Relaxed structures: Ge3Si

In Ge3Si, every Si atom was replaced by C or Sn. Each began in the structure of Ge3Si, and the atoms and the lattice relaxed within its symmetry.

Ge3Si (P-4m2), relaxed in PBEsol (GPAW):
{"group": "P-4m2", "cell": {"a": 3.974, "c": 11.236}, "sites": [["Ge", "1a", 0, 0, 0], ["Ge", "1d", 0, 0, 0.5], ["Ge", "2f", 0.5, 0.5, 0.2447], ["Ge", "2g", 0, 0.5, 0.3726], ["Si", "2g", 0, 0.5, 0.8773]]}

Ge3C (P-4m2), relaxed in PBEsol (GPAW):
{"group": "P-4m2", "cell": {"a": 3.622, "c": 10.291}, "sites": [["C", "2g", 0, 0.5, 0.901], ["Ge", "1a", 0, 0, 0], ["Ge", "1d", 0, 0, 0.5], ["Ge", "2f", 0.5, 0.5, 0.2028], ["Ge", "2g", 0, 0.5, 0.3525]]}

Ge3Sn (P-4m2), relaxed in PBEsol (GPAW):
{"group": "P-4m2", "cell": {"a": 4.181, "c": 11.793}, "sites": [["Ge", "1a", 0, 0, 0], ["Ge", "1d", 0, 0, 0.5], ["Ge", "2f", 0.5, 0.5, 0.2672], ["Ge", "2g", 0, 0.5, 0.3833], ["Sn", "2g", 0, 0.5, 0.8669]]}
